Relaxed structures: Ba2SrMgO

One point defect at a time was put into Ba2SrMgO: O vacancy; Mg vacancy; Ba-on-Mg antisite. The perfect cell has 30 atoms. Its lattice was held, and the atoms relaxed.

Ba2SrMgO (P4/mmm), relaxed in PBEsol:
{"group": "P4/mmm", "cell": {"a": 5.614, "c": 5.054}, "sites": [["Ba", "2e", 0, 0.5, 0.5], ["Mg", "1c", 0.5, 0.5, 0], ["O", "1b", 0, 0, 0.5], ["Sr", "1a", 0, 0, 0]]}

A neutral O vacancy in Ba2SrMgO (P4/mmm), 30-atom cell, relaxed in r2SCAN:
{"group": "P-1", "cell": {"a": 8.075, "b": 8.075, "c": 16.4, "alpha": 104.25, "beta": 104.25, "gamma": 90.0}, "sites": [["Ba", "2i", 0.0757, 0.0757, 0.6465], ["Ba", "2i", 0.0793, 0.5749, 0.6539], ["Ba", "2i", 0.2696, 0.7385, 0.0089], ["Ba", "2i", 0.2734, 0.2739, 0.0166], ["Ba", "2i", 0.4108, 0.4113, 0.3206], ["Ba", "2i", 0.4154, 0.9131, 0.3282], ["Mg", "2i", 0.0741, 0.5874, 0.1675], ["Mg", "2i", 0.261, 0.7461, 0.4999], ["Mg", "2i", 0.4071, 0.9197, 0.833], ["O", "1e", 0.5, 0.5, 0], ["O", "2i", 0.1678, 0.1681, 0.3367], ["O", "2i", 0.3318, 0.3319, 0.6645], ["Sr", "2i", 0.0528, 0.0794, 0.1821], ["Sr", "2i", 0.2795, 0.2586, 0.4994], ["Sr", "2i", 0.3816, 0.4031, 0.825]]}

A neutral O vacancy in Ba2SrMgO (P4/mmm), 30-atom cell, relaxed in PBEsol:
{"group": "P-1", "cell": {"a": 7.94, "b": 7.94, "c": 16.169, "alpha": 104.21, "beta": 104.21, "gamma": 90.0}, "sites": [["Ba", "2i", 0.0749, 0.0744, 0.6458], ["Ba", "2i", 0.0776, 0.5744, 0.6529], ["Ba", "2i", 0.2706, 0.7403, 0.0106], ["Ba", "2i", 0.2732, 0.2742, 0.0182], ["Ba", "2i", 0.4104, 0.4099, 0.3189], ["Ba", "2i", 0.4142, 0.9122, 0.3263], ["Mg", "2i", 0.0738, 0.587, 0.167], ["Mg", "2i", 0.2612, 0.7466, 0.4999], ["Mg", "2i", 0.4065, 0.9194, 0.8333], ["O", "1e", 0.5, 0.5, 0], ["O", "2i", 0.168, 0.1681, 0.3362], ["O", "2i", 0.3322, 0.3321, 0.6646], ["Sr", "2i", 0.0502, 0.0795, 0.1806], ["Sr", "2i", 0.2826, 0.2583, 0.4996], ["Sr", "2i", 0.3787, 0.4038, 0.8255]]}

A neutral Mg vacancy in Ba2SrMgO (P4/mmm), 30-atom cell, relaxed in r2SCAN:
{"group": "I4/mmm", "cell": {"a": 8.075, "c": 30.748}, "sites": [["Ba", "8f", 0.25, 0.25, 0.25], ["Ba", "16m", 0.2496, 0.2496, 0.4161], ["Mg", "2b", 0, 0, 0.5], ["Mg", "4e", 0, 0, 0.1671], ["Mg", "4e", 0, 0, 0.3334], ["O", "4d", 0, 0.5, 0.25], ["O", "8g", 0, 0.5, 0.0824], ["Sr", "4c", 0, 0.5, 0], ["Sr", "8g", 0, 0.5, 0.1673]]}

A neutral Mg vacancy in Ba2SrMgO (P4/mmm), 30-atom cell, relaxed in PBEsol:
{"group": "I4/mmm", "cell": {"a": 7.94, "c": 30.325}, "sites": [["Ba", "8f", 0.25, 0.25, 0.25], ["Ba", "16m", 0.2496, 0.2496, 0.4162], ["Mg", "2b", 0, 0, 0.5], ["Mg", "4e", 0, 0, 0.167], ["Mg", "4e", 0, 0, 0.3333], ["O", "4d", 0, 0.5, 0.25], ["O", "8g", 0, 0.5, 0.0827], ["Sr", "4c", 0, 0.5, 0], ["Sr", "8g", 0, 0.5, 0.1672]]}

A neutral Ba-on-Mg antisite in Ba2SrMgO (P4/mmm), 30-atom cell, relaxed in r2SCAN:
{"group": "I4/mmm", "cell": {"a": 8.075, "c": 30.748}, "sites": [["Ba", "2a", 0, 0, 0], ["Ba", "8f", 0.25, 0.25, 0.25], ["Ba", "16m", 0.2456, 0.2456, 0.414], ["Mg", "2b", 0, 0, 0.5], ["Mg", "4e", 0, 0, 0.1657], ["Mg", "4e", 0, 0, 0.3321], ["O", "4d", 0, 0.5, 0.25], ["O", "8g", 0, 0.5, 0.0842], ["Sr", "4c", 0, 0.5, 0], ["Sr", "8g", 0, 0.5, 0.1675]]}

A neutral Ba-on-Mg antisite in Ba2SrMgO (P4/mmm), 30-atom cell, relaxed in PBEsol:
{"group": "I4/mmm", "cell": {"a": 7.94, "c": 30.325}, "sites": [["Ba", "2a", 0, 0, 0], ["Ba", "8f", 0.25, 0.25, 0.25], ["Ba", "16m", 0.2462, 0.2462, 0.4144], ["Mg", "2b", 0, 0, 0.5], ["Mg", "4e", 0, 0, 0.1659], ["Mg", "4e", 0, 0, 0.3323], ["O", "4d", 0, 0.5, 0.25], ["O", "8g", 0, 0.5, 0.0843], ["Sr", "4c", 0, 0.5, 0], ["Sr", "8g", 0, 0.5, 0.1672]]}
